Monoclinic PdMnTe2Se2 from first principles

PdMnTe2Se2 was modelled from PdNiTe2Se2 (P2/m; itself made from PdTe2 by substitution) by replacing Ni by Mn.

How was it computed?
PBEsol: plane-wave DFT (VASP), gave the structure
PET-OMat-S: machine-learned potential, relaxed for itself
r2SCAN: meta-GGA DFT (VASP), at the PBEsol geometry

Computing times, on virtual CPUs of a shared server
Method | k-points | One run
PBEsol (VASP) | 7×9×5 | 4.6 min on 2 CPUs
r2SCAN (VASP) | 7×9×5 | 9.1 min on 8 CPUs
PET-OMat-S | n/a | under 1 s on 1 CPU
One run is the wall time to compute the 6-atom cell from scratch, at fixed geometry with those k-points, plus any analysis of its bands, orbitals and charges, which differs between methods.

The formation energy's elemental references include antiferromagnetic fcc Mn. Bulk PdMnTe2Se2 was computed with parallel spins. At its relaxed geometry under PBEsol, one antiparallel start ends about 60 meV per magnetic atom higher, and no other order was tried.

What does the calculation predict?
Formation energy (eV/atom): PBEsol gives −0.309, PET-OMat-S gives −0.324
Spin moment per atom (μB): PBEsol gives 0.40, r2SCAN gives 0.50
Volume per atom (Å³): PBEsol gives 21.83, PET-OMat-S gives 23.69
Bulk modulus (GPa): PET-OMat-S gives 34

It has no band gap in PBEsol, and the states at the Fermi level are mainly Mn d and Te p.

What is known of its stability?
At 0 K, PET-OMat-S finds no imaginary vibration in a supercell of 48 atoms.

Where are the atoms?
The crystal is monoclinic (P2/m). Its primitive cell in JSON:
{"lattice_angstrom": [[5.4255, 0.0, -0.0324], [0.0, 3.6089, 0.0], [-0.0459, 0.0, 6.691]], "species": ["Mn", "Se", "Se", "Pd", "Te", "Te"], "fractional": [[0.0, 0.0, 0.0], [0.2245, 0.5, 0.1698], [0.7755, 0.5, 0.8302], [0.0, 0.5, 0.5], [0.7153, 0.0, 0.3098], [0.2847, 0.0, 0.6902]]}